Trigonal Ti2VCN2 from first principles

The starting structure is that of TiN (Fm-3m), with 1/3 of the Ti replaced by V and 1/3 of the N replaced by C in one ordered arrangement.

Method
PBE: plane-wave DFT (Quantum ESPRESSO), gave the structure
PET-OMAD-S: machine-learned potential, relaxed for itself

Computing times, on virtual CPUs of a shared server
Method | k-points | One run
PBE (Quantum ESPRESSO) | 15×15×6 | 86 s on 4 CPUs
PET-OMAD-S | n/a | under 1 s on 1 CPU
One run is the wall time to compute the 6-atom cell from scratch, at fixed geometry with those k-points, plus any analysis of its bands, orbitals and charges, which differs between methods.

The density of states is a broadened average over interpolated bands, and can be 20% or more from the value at the Fermi level itself. The properties listed below are for a state without spin. A further run found that under PBE a magnetic state lies lower, so the missing moment comes from the set-up and isn't that functional's prediction. The formation energy's elemental references include diamond-cubic C.

Structure
The crystal is trigonal, P-3m1 (No. 164), with a = 2.992 Å, c = 7.319 Å. Its sites are C 1b (0, 0, 1/2); N 2d (1/3, 2/3, 0.159); Ti 2d (2/3, 1/3, 0.329); V 1a (0, 0, 0).

Properties
Method | Formation energy (eV/atom) | Volume per atom (Å³) | Bulk modulus (GPa) | Density of states at E_F (states/eV per atom)
PBE | −1.226 | 9.46 | n/a | 0.47
PET-OMAD-S | −1.387 | 9.18 | 279 | n/a

It has no band gap in PBE, and the states at the Fermi level are mainly V d and Ti d.

Stability
At 0 K, PET-OMAD-S finds it unstable, with imaginary vibration in a supercell of 24 atoms (down to 224i cm⁻¹).